Relaxed structures: Zr3TiN

In Zr3TiN, a fraction x of the Ti atoms was replaced by V. Every composition used one cell of 10 atoms with 2 of these sites, and the atoms and the lattice relaxed.

Zr3TiN (C2/m), unstable to distortion according to a learned potential, relaxed in PBEsol (Quantum ESPRESSO):
{"group": "C2/m", "cell": {"a": 7.504, "b": 9.784, "c": 5.976, "beta": 126.31}, "sites": [["N", "4i", 0.2394, 0.5, 0.2381], ["Ti", "4i", 0.0519, 0.5, 0.8111], ["Zr", "4i", 0.0586, 0, 0.2996], ["Zr", "8j", 0.2494, 0.23, 0.7523]]}

Zr6TiVN2 (Cm), unstable to distortion according to a learned potential, relaxed in PBEsol (Quantum ESPRESSO):
{"group": "Cm", "cell": {"a": 7.323, "b": 9.794, "c": 5.955, "beta": 125.57}, "sites": [["N", "2a", 0.2401, 0.5, 0.2353], ["N", "2a", 0.2614, 0, 0.7605], ["Ti", "2a", 0.4429, 0, 0.1854], ["V", "2a", 0.0556, 0.5, 0.8276], ["Zr", "2a", 0.0677, 0, 0.3026], ["Zr", "2a", 0.4337, 0.5, 0.6942], ["Zr", "4b", 0.248, 0.2312, 0.752], ["Zr", "4b", 0.2514, 0.2719, 0.2452]]}

Zr3VN (C2/m), unstable to distortion according to a learned potential, relaxed in PBEsol (Quantum ESPRESSO):
{"group": "C2/m", "cell": {"a": 7.048, "b": 9.846, "c": 6.002, "beta": 124.44}, "sites": [["N", "4i", 0.2453, 0.5, 0.2427], ["V", "4i", 0.0683, 0.5, 0.8478], ["Zr", "4i", 0.0868, 0, 0.3152], ["Zr", "8j", 0.2443, 0.2282, 0.7545]]}
